Relaxed structures: ZrPtS4

Biaxial strain was applied to ZrPtS4 in the (100) plane. Positive strain is tensile. Indices refer to the conventional cell of the ordered crystal (P2/m). On the hexagonal axes of the simpler crystal in which Zr and Pt aren't told apart, (100) is of the type {0001}. The atoms and the rest of the lattice relaxed, so that the only stress is the imposed one.

ZrPtS4 (P2/m), -1% biaxial strain in the (100) plane, relaxed in PBE+D3(BJ) (GPAW):
{"group": "P2/m", "cell": {"a": 5.654, "b": 3.573, "c": 5.771, "beta": 92.96}, "sites": [["Pt", "1a", 0, 0, 0], ["S", "2m", 0.2707, 0, 0.6827], ["S", "2n", 0.2527, 0.5, 0.1492], ["Zr", "1f", 0, 0.5, 0.5]]}

ZrPtS4 (P2/m), -2% biaxial strain in the (100) plane, relaxed in PBE+D3(BJ) (GPAW):
{"group": "P2/m", "cell": {"a": 5.701, "b": 3.537, "c": 5.711, "beta": 93.12}, "sites": [["Pt", "1a", 0, 0, 0], ["S", "2m", 0.2717, 0, 0.683], ["S", "2n", 0.2542, 0.5, 0.1501], ["Zr", "1f", 0, 0.5, 0.5]]}

ZrPtS4 (P2/m), -3% biaxial strain in the (100) plane, other dimensions held, relaxed in PBE+D3(BJ) (GPAW):
{"group": "P2/m", "cell": {"a": 5.607, "b": 3.501, "c": 5.654, "beta": 92.81}, "sites": [["Pt", "1a", 0, 0, 0], ["S", "2m", 0.2788, 0, 0.6809], ["S", "2n", 0.2604, 0.5, 0.1497], ["Zr", "1f", 0, 0.5, 0.5]]}
